Crystal record: SrCuPF (P4/nmm)

This crystal was modelled from SrCuAsF (P4/nmm) by replacing As by P.

r2SCAN: meta-GGA DFT (our DFT code), gave the structure
HSE06: hybrid DFT (our DFT code), relaxed for itself
PBEsol: plane-wave DFT (our DFT code), relaxed for itself

Computing times, on virtual CPUs of a shared AMD EPYC server
Method | k-points | One run
r2SCAN (our DFT code) | 9×9×4 | 42 s on 1 CPU
PBEsol (our DFT code) | 9×9×4 | 26 s on 1 CPU
r2SCAN (our DFT code, second run) | 9×9×4 | 33 s on 1 CPU
MS-PBEl (VASP) | 9×9×4 | not given
HSE06 (our DFT code) | 7×7×3 | 58 s on 2 CPUs
One run is the wall time to compute the 8-atom cell from scratch, at fixed geometry with those k-points, plus any analysis of its bands, orbitals and charges, which differs between methods.

The formation energy's elemental references include orthorhombic P. HSE06 tends to make a metal's bands too wide and its moments too large, so a GGA is often nearer to measurement. The density of states is a broadened average over interpolated bands, and can be 20% or more from the value at the Fermi level itself.

The crystal is tetragonal (P4/nmm). Its primitive cell in POSCAR format:
SrCuPF
1.0
4.002 0 0
0 0 -4.002
0 8.5507 0
F Cu P Sr
2 2 2 2
Direct
0 0 0.5
0.5 0.5 0.5
0 0 0
0.5 0.5 0
0.5 0 0.8582
0 0.5 0.1418
0.5 0 0.3316
0 0.5 0.6684

Property | Method and value
Formation energy (eV/atom) | r2SCAN gives −1.982, HSE06 gives −1.841, PBEsol gives −1.827
Volume per atom (Å³) | r2SCAN gives 17.12, HSE06 gives 17.29, PBEsol gives 16.65
Bulk modulus (GPa) | HSE06 gives 70, PBEsol gives 75
Density of states at E_F (states/eV per atom) | r2SCAN gives 0.33, HSE06 gives 0.29, PBEsol gives 0.34
Shear modulus (GPa) | HSE06 gives 37, PBEsol gives 40
Debye temperature from elasticity (K) | HSE06 gives 354, PBEsol gives 365

It has no band gap in r2SCAN, and the states at the Fermi level are mainly P p and Cu d. It has none in HSE06 either.

At 0 K, r2SCAN finds no imaginary vibration at the zone centre.